Relaxed structures: Nb2TiMoN4

In Nb2TiMoN4, one Ti atom in 4 was replaced by Mn or W. All runs used one cell of 32 atoms, in which the atoms and the lattice relaxed.

Nb2TiMoN4 (P-3m1), relaxed in PBE (VASP):
{"group": "P-3m1", "cell": {"a": 2.913, "c": 11.365}, "sites": [["Mo", "1a", 0, 0, 0], ["N", "2d", "1/3", "2/3", 0.1234], ["N", "2d", "1/3", "2/3", 0.6181], ["Nb", "2c", 0, 0, 0.2537], ["Ti", "1b", 0, 0, 0.5]]}

Mn substituting for Ti in Nb2TiMoN4 (P-3m1), 1 in 4, relaxed in PBE (VASP) (doubtful):
{"group": "P-3m1", "cell": {"a": 5.8, "c": 11.323}, "sites": [["Mn", "1a", 0, 0, 0], ["Mo", "1b", 0, 0, 0.5], ["Mo", "3f", 0, 0.5, 0.5], ["N", "2d", "1/3", "2/3", 0.1163], ["N", "2d", "1/3", "2/3", 0.6242], ["N", "6i", 0.1656, 0.3313, 0.8847], ["N", "6i", 0.1665, 0.3331, 0.3755], ["Nb", "2c", 0, 0, 0.2432], ["Nb", "6i", 0.0018, 0.5009, 0.7544], ["Ti", "3e", 0, 0.5, 0]]}

W substituting for Ti in Nb2TiMoN4 (P-3m1), 1 in 4, relaxed in PBE (VASP):
{"group": "P-3m1", "cell": {"a": 5.805, "c": 11.45}, "sites": [["Mo", "1b", 0, 0, 0.5], ["Mo", "3f", 0, 0.5, 0.5], ["N", "2d", "1/3", "2/3", 0.1185], ["N", "2d", "1/3", "2/3", 0.6233], ["N", "6i", 0.1662, 0.3324, 0.8805], ["N", "6i", 0.1669, 0.3338, 0.3771], ["Nb", "2c", 0, 0, 0.2495], ["Nb", "6i", 0.0002, 0.5001, 0.7526], ["Ti", "3e", 0, 0.5, 0], ["W", "1a", 0, 0, 0]]}
